Relaxed structures: Cs2PdSeTe

In Cs2PdSeTe, one Te atom in 7 was replaced by As, Br or Bi. All runs used one cell of 35 atoms, in which the atoms and the lattice relaxed.

Cs2PdSeTe (Cm), relaxed in HSE06:
{"group": "Cm", "cell": {"a": 9.071, "b": 11.093, "c": 3.976, "beta": 115.99}, "sites": [["Cs", "4b", 0.0037, 0.1912, 0.0037], ["Pd", "2a", 0.4754, 0, 0.4754], ["Se", "2a", 0.2817, 0, 0.7818], ["Te", "2a", 0.1875, 0.5, 0.1874]]}

Cs2PdSeTe (Cm), relaxed in PBEsol:
{"group": "Cm", "cell": {"a": 8.857, "b": 10.897, "c": 3.951, "beta": 116.48}, "sites": [["Cs", "4b", 0.0035, 0.1923, 0.0035], ["Pd", "2a", 0.4749, 0, 0.4749], ["Se", "2a", 0.2785, 0, 0.7785], ["Te", "2a", 0.1917, 0.5, 0.1916]]}

Cs2PdSeTe (Cm), relaxed in r2SCAN:
{"group": "Cm", "cell": {"a": 9.073, "b": 11.07, "c": 3.976, "beta": 115.98}, "sites": [["Cs", "4b", 0.0032, 0.1924, 0.0032], ["Pd", "2a", 0.4759, 0, 0.4759], ["Se", "2a", 0.2802, 0, 0.7803], ["Te", "2a", 0.1897, 0.5, 0.1896]]}

As substituting for Te in Cs2PdSeTe (Cm), 1 in 7, spin-polarized, relaxed in HSE06:
35
Lattice="0 -11.0444 0 -7.9412 0 8.1375 -9.927 -5.5222 -4.0693" pbc="T T T"
Se -9.929 -11.044 -2.293
Se -5.941 -11.044 -2.292
Te -7.965 -5.522 -1.567
Te -3.975 -5.522 -1.54
As -11.916 -5.522 -1.302
Cs -7.93 -13.167 -0.027
Cs -11.915 -13.15 -0.046
Cs -3.951 -8.95 -0.012
Cs -0.019 -8.959 -0.001
Cs -11.915 -8.939 -0.046
Cs -7.93 -8.922 -0.027
Cs -3.951 -2.094 -0.012
Cs -0.019 -2.085 -0.001
Pd -13.843 -5.522 0.179
Pd -9.986 -5.522 0.176
Pd -5.977 -5.522 0.177
Pd -1.991 -5.522 0.197
Se -11.913 -5.522 1.735
Se -7.93 -5.522 1.784
Se -3.986 -5.522 1.764
Te -13.89 -11.044 2.535
Te -9.927 -11.044 2.515
Te -5.93 -11.044 2.498
Cs -13.911 -14.459 4.033
Cs -13.911 -7.63 4.033
Cs -9.917 -7.638 4.035
Cs -5.963 -7.642 4.044
Cs -9.917 -3.406 4.035
Cs -5.963 -3.402 4.044
Pd -7.923 -11.044 4.238
Pd -15.878 -11.044 4.269
Pd -11.903 -11.044 4.26
Se -9.909 -11.044 5.831
Se -5.982 -11.044 5.852
Te -7.94 -5.522 6.616

As substituting for Te in Cs2PdSeTe (Cm), 1 in 7, spin-polarized, relaxed in PBEsol:
35
Lattice="0 -10.8445 0 -7.8933 0 7.9065 -9.865 -5.4223 -3.9517" pbc="T T T"
Se -9.861 -10.845 -2.197
Se -5.897 -10.845 -2.197
Te -7.9 -5.422 -1.56
Te -3.951 -5.422 -1.52
As -11.846 -5.422 -1.317
Cs -11.841 -12.934 -0.048
Cs -7.879 -12.938 -0.036
Cs -11.841 -8.755 -0.048
Cs -7.879 -8.751 -0.036
Cs -3.91 -8.786 0.019
Cs -0.033 -8.792 0.029
Cs -3.91 -2.058 0.019
Cs -0.033 -2.053 0.029
Pd -13.768 -5.422 0.164
Pd -9.918 -5.422 0.155
Pd -5.939 -5.422 0.181
Pd -1.978 -5.422 0.204
Se -11.839 -5.422 1.706
Se -7.897 -5.422 1.747
Se -3.963 -5.422 1.748
Te -13.803 -10.845 2.428
Te -9.868 -10.845 2.408
Te -5.908 -10.845 2.391
Cs -13.82 -14.185 3.914
Cs -13.82 -7.504 3.914
Cs -9.861 -7.511 3.928
Cs -5.93 -7.513 3.93
Cs -9.861 -3.333 3.928
Cs -5.93 -3.332 3.93
Pd -11.829 -10.845 4.143
Pd -7.88 -10.845 4.118
Pd -15.775 -10.845 4.155
Se -9.849 -10.845 5.692
Se -5.94 -10.845 5.7
Te -7.892 -5.422 6.402

As substituting for Te in Cs2PdSeTe (Cm), 1 in 7, spin-polarized, relaxed in r2SCAN:
35
Lattice="0 -11.0171 0 -7.9384 0 8.1399 -9.9224 -5.5086 -4.0692" pbc="T T T"
Se -9.92 -11.017 -2.279
Se -5.932 -11.017 -2.28
Te -7.964 -5.509 -1.584
Te -3.977 -5.509 -1.551
As -11.912 -5.509 -1.333
Cs -11.91 -13.138 -0.049
Cs -7.921 -13.144 -0.027
Cs -11.91 -8.896 -0.049
Cs -7.921 -8.89 -0.027
Cs -3.936 -8.92 0.007
Cs -0.028 -8.926 0.017
Cs -3.936 -2.098 0.007
Cs -0.028 -2.091 0.017
Pd -13.83 -5.509 0.164
Pd -9.992 -5.509 0.16
Pd -5.979 -5.509 0.177
Pd -1.992 -5.509 0.199
Se -11.909 -5.509 1.756
Se -7.94 -5.509 1.79
Se -3.988 -5.509 1.78
Te -13.883 -11.017 2.515
Te -9.92 -11.017 2.495
Te -5.926 -11.017 2.481
Cs -13.904 -14.408 4.039
Cs -13.904 -7.626 4.039
Cs -9.919 -7.632 4.045
Cs -9.919 -3.385 4.045
Cs -5.965 -7.634 4.05
Cs -5.965 -3.383 4.05
Pd -7.918 -11.017 4.233
Pd -15.868 -11.017 4.268
Pd -11.895 -11.017 4.255
Se -9.904 -11.017 5.843
Se -5.973 -11.017 5.86
Te -7.938 -5.509 6.605

Br substituting for Te in Cs2PdSeTe (Cm), 1 in 7, spin-polarized, relaxed in HSE06:
35
Lattice="0 -11.0138 0 -8.0298 0 8.1921 -9.9749 -5.5069 -4.0342" pbc="T T T"
Se -5.985 -11.014 -2.282
Se -9.977 -11.014 -2.246
Br -11.7 -5.507 -1.726
Te -7.908 -5.507 -1.497
Te -3.994 -5.507 -1.482
Cs -12.013 -13.256 -0.001
Cs -7.99 -13.074 0.01
Cs -7.99 -8.953 0.01
Cs -3.995 -8.939 0.016
Cs -12.013 -8.771 -0.001
Cs -3.995 -2.075 0.016
Pd -9.922 -5.507 0.172
Pd -1.997 -5.507 0.227
Pd -5.965 -5.507 0.257
Pd -14.086 -5.507 0.462
Se -8.035 -5.507 1.742
Se -11.89 -5.507 1.828
Se -3.981 -5.507 1.835
Te -14.03 -11.014 2.596
Te -10.062 -11.014 2.571
Te -6.031 -11.014 2.598
Cs -13.985 -14.447 4.044
Cs -13.985 -7.581 4.044
Cs -10.022 -7.625 4.123
Cs -6.047 -7.633 4.1
Cs -10.022 -3.389 4.123
Cs -6.047 -3.381 4.1
Pd -16.014 -11.014 4.346
Pd -12.038 -11.014 4.32
Pd -8.068 -11.014 4.315
Se -10.049 -11.014 5.892
Se -6.185 -11.014 5.984
Te -8.047 -5.507 6.673
Cs -8.018 -8.889 8.173
Cs -8.018 -2.125 8.173

Br substituting for Te in Cs2PdSeTe (Cm), 1 in 7, spin-polarized, relaxed in PBEsol:
35
Lattice="0 -10.8237 0 -7.9103 0 7.9218 -9.8843 -5.4118 -3.9575" pbc="T T T"
Se -9.882 -10.824 -2.19
Se -5.928 -10.824 -2.196
Br -11.852 -5.412 -1.591
Te -7.878 -5.412 -1.545
Te -3.956 -5.412 -1.494
Cs -11.866 -13.017 -0.04
Cs -7.91 -12.9 -0.027
Cs -3.948 -8.764 -0.021
Cs -7.91 -8.747 -0.027
Cs -11.866 -8.63 -0.04
Cs -3.948 -2.06 -0.021
Pd -13.878 -5.412 0.219
Pd -9.85 -5.412 0.195
Pd -5.933 -5.412 0.221
Pd -1.974 -5.412 0.215
Se -7.925 -5.412 1.741
Se -11.852 -5.412 1.771
Se -3.952 -5.412 1.775
Te -13.829 -10.824 2.438
Te -9.908 -10.824 2.433
Te -5.947 -10.824 2.415
Cs -13.819 -14.164 3.926
Cs -13.819 -7.484 3.926
Cs -9.896 -7.485 3.945
Cs -5.949 -7.492 3.941
Cs -9.896 -3.338 3.945
Cs -5.949 -3.332 3.941
Pd -7.915 -10.824 4.15
Pd -15.813 -10.824 4.164
Pd -11.866 -10.824 4.171
Se -9.876 -10.824 5.722
Se -5.948 -10.824 5.7
Te -7.911 -5.412 6.412
Cs -7.907 -8.749 7.918
Cs -7.907 -2.075 7.918

Br substituting for Te in Cs2PdSeTe (Cm), 1 in 7, spin-polarized, relaxed in r2SCAN:
35
Lattice="0 -10.9857 0 -8.0063 0 8.1829 -9.9581 -5.4929 -4.0418" pbc="T T T"
Cs -9.951 -14.354 -4.039
Cs -9.951 -7.617 -4.039
Se -5.968 -10.986 -2.272
Se -9.958 -10.986 -2.239
Br -11.756 -5.493 -1.724
Te -7.909 -5.493 -1.537
Te -3.992 -5.493 -1.499
Cs -11.987 -13.24 -0.024
Cs -7.968 -13.065 0.007
Cs -7.968 -8.906 0.007
Cs -3.973 -8.907 0.021
Cs -11.987 -8.732 -0.024
Cs -3.973 -2.079 0.021
Pd -9.914 -5.493 0.18
Pd -5.97 -5.493 0.247
Pd -1.996 -5.493 0.225
Pd -14.042 -5.493 0.423
Se -11.892 -5.493 1.831
Se -8.024 -5.493 1.765
Se -3.985 -5.493 1.841
Te -10.028 -10.986 2.537
Te -13.985 -10.986 2.561
Te -5.996 -10.986 2.568
Cs -13.952 -14.392 4.046
Cs -13.952 -7.579 4.046
Cs -10 -7.617 4.117
Cs -6.034 -7.614 4.093
Cs -10 -3.369 4.117
Cs -6.034 -3.371 4.093
Pd -15.971 -10.986 4.327
Pd -11.999 -10.986 4.306
Pd -8.03 -10.986 4.295
Se -10.006 -10.986 5.895
Se -6.133 -10.986 5.958
Te -8.022 -5.493 6.649

Bi substituting for Te in Cs2PdSeTe (Cm), 1 in 7, spin-polarized, relaxed in HSE06:
35
Lattice="0 -11.0968 0 -7.9855 0 8.1717 -9.9823 -5.5484 -4.0862" pbc="T T T"
Se -9.983 -11.097 -2.312
Se -6.006 -11.097 -2.31
Te -3.975 -5.548 -1.551
Bi -11.983 -5.548 -1.464
Te -7.969 -5.548 -1.537
Cs -4.041 -8.963 -0.092
Cs -4.041 -2.134 -0.092
Cs -7.996 -13.231 -0.014
Cs -11.978 -13.144 -0.001
Cs -11.978 -9.049 -0.001
Cs -7.996 -8.962 -0.014
Pd -14.013 -5.548 0.247
Pd -9.939 -5.548 0.24
Pd -5.966 -5.548 0.191
Pd -1.986 -5.548 0.188
Se -11.974 -5.548 1.717
Se -7.886 -5.548 1.84
Se -3.968 -5.548 1.766
Te -13.979 -11.097 2.564
Te -9.996 -11.097 2.564
Te -6.002 -11.097 2.554
Cs -13.981 -14.547 4.035
Cs -9.953 -7.654 4.029
Cs -13.981 -7.647 4.035
Cs -9.953 -3.443 4.029
Cs -5.967 -7.685 4.07
Cs -5.967 -3.412 4.07
Pd -15.977 -11.097 4.282
Pd -11.991 -11.097 4.291
Pd -8.002 -11.097 4.291
Se -10.001 -11.097 5.869
Se -6.078 -11.097 5.935
Te -7.979 -5.548 6.632
Cs -7.979 -8.961 8.114
Cs -7.979 -2.136 8.114

Bi substituting for Te in Cs2PdSeTe (Cm), 1 in 7, spin-polarized, relaxed in PBEsol:
35
Lattice="0 -10.8986 0 -7.9316 0 7.944 -9.9132 -5.4493 -3.9708" pbc="T T T"
Se -9.912 -10.899 -2.222
Se -5.964 -10.899 -2.219
Bi -11.903 -5.449 -1.472
Te -7.912 -5.449 -1.532
Te -3.949 -5.449 -1.538
Cs -4.012 -8.795 -0.07
Cs -4.012 -2.104 -0.07
Cs -7.944 -13.004 -0.019
Cs -11.895 -12.929 -0.005
Cs -11.895 -8.868 -0.005
Cs -7.944 -8.793 -0.019
Pd -13.922 -5.449 0.247
Pd -9.868 -5.449 0.237
Pd -5.929 -5.449 0.185
Pd -1.973 -5.449 0.188
Se -11.89 -5.449 1.699
Se -3.946 -5.449 1.744
Se -7.842 -5.449 1.806
Te -5.966 -10.899 2.448
Te -13.879 -10.899 2.461
Te -9.927 -10.899 2.463
Cs -13.88 -14.277 3.92
Cs -13.88 -7.52 3.92
Cs -9.888 -7.528 3.92
Cs -9.888 -3.371 3.92
Cs -5.922 -7.56 3.961
Cs -5.922 -3.339 3.961
Pd -15.866 -10.899 4.165
Pd -11.907 -10.899 4.18
Pd -7.946 -10.899 4.175
Se -9.93 -10.899 5.736
Se -6.029 -10.899 5.789
Te -7.927 -5.449 6.413
Cs -7.929 -8.788 7.907
Cs -7.929 -2.111 7.907

Bi substituting for Te in Cs2PdSeTe (Cm), 1 in 7, spin-polarized, relaxed in r2SCAN:
35
Lattice="0 -11.0692 0 -7.9835 0 8.1741 -9.9796 -5.5346 -4.0872" pbc="T T T"
Se -9.98 -11.069 -2.3
Se -6.004 -11.069 -2.298
Te -7.97 -5.535 -1.558
Te -3.975 -5.535 -1.569
Bi -11.98 -5.535 -1.487
Cs -4.037 -8.929 -0.077
Cs -4.037 -2.14 -0.077
Cs -7.994 -13.209 -0.013
Cs -11.975 -13.131 -0.002
Cs -11.975 -9.007 -0.002
Cs -7.994 -8.929 -0.013
Pd -14.006 -5.535 0.238
Pd -9.941 -5.535 0.231
Pd -5.968 -5.535 0.184
Pd -1.987 -5.535 0.185
Se -11.971 -5.535 1.734
Se -7.889 -5.535 1.847
Se -3.971 -5.535 1.778
Te -13.974 -11.069 2.547
Te -9.991 -11.069 2.548
Te -6.001 -11.069 2.535
Cs -13.974 -14.497 4.041
Cs -13.974 -7.642 4.041
Cs -9.953 -7.647 4.035
Cs -9.953 -3.422 4.035
Cs -5.964 -7.679 4.079
Cs -5.964 -3.391 4.079
Pd -15.972 -11.069 4.28
Pd -11.987 -11.069 4.29
Pd -7.998 -11.069 4.289
Se -9.998 -11.069 5.883
Se -6.071 -11.069 5.945
Te -7.978 -5.535 6.616
Cs -7.981 -8.925 8.129
Cs -7.981 -2.144 8.129
